Crystal record: CaAlF6 (Fm-3m)

The starting structure is a calculated one from the Alexandria database (agm002389148).

How was it computed?
r2SCAN: meta-GGA DFT (our DFT code), gave the structure
HSE06: hybrid DFT (our DFT code), relaxed for itself
PBEsol: plane-wave DFT (our DFT code), relaxed for itself

Computing times, on virtual CPUs of a shared AMD EPYC server
Method | k-points | One run
r2SCAN (our DFT code) | 7×7×7 | 18 s on 1 CPU
r2SCAN (VASP) | 7×7×7 | not given
PBEsol (our DFT code) | 7×7×7 | 9.1 s on 1 CPU
TPSS (VASP) | 7×7×7 | not given
HSE06 (our DFT code) | 6×6×6 | 34 s on 2 CPUs
One run is the wall time to compute the 8-atom cell from scratch, at fixed geometry with those k-points, plus any analysis of its bands, orbitals and charges, which differs between methods.

HSE06 tends to make a metal's bands too wide and its moments too large, so a GGA is often nearer to measurement. The density of states is a broadened average over interpolated bands, and can be 20% or more from the value at the Fermi level itself. The k-mesh alone can make changes of about 3% in the density of states, so its trend here is hardly resolved.

Where are the atoms?
The crystal is cubic (Fm-3m). Its primitive cell in POSCAR format:
CaAlF6
1.0
4.6603 1.6477 2.8538
4.6603 -3.2953 0
4.6603 1.6477 -2.8538
F Al Ca
6 1 1
Direct
0.722 0.278 0.278
0.278 0.722 0.722
0.278 0.722 0.278
0.722 0.278 0.722
0.278 0.278 0.722
0.722 0.722 0.278
0.5 0.5 0.5
0 0 0

What does the calculation predict?
Property | r2SCAN | HSE06 | PBEsol
Formation energy (eV/atom) | −3.384 | −3.148 | −3.169
Volume per atom (Å³) | 16.44 | 16.57 | 16.43
Bulk modulus (GPa) | n/a | 59 | 60
Density of states at E_F (states/eV per atom) | 1.40 | 1.22 | 1.38
Shear modulus (GPa) | n/a | 20 | 20
Highest phonon at Γ (cm⁻¹) | 600 | 586 | 581

It has no band gap in r2SCAN, and the states at the Fermi level are mainly F p. It has none in HSE06 either.

What is known of its stability?
At 0 K, r2SCAN finds no imaginary vibration at the zone centre, though local-orbital vdW-DF-cx in the program SIESTA finds it unstable, with imaginary vibration at the zone centre (down to 38i cm⁻¹).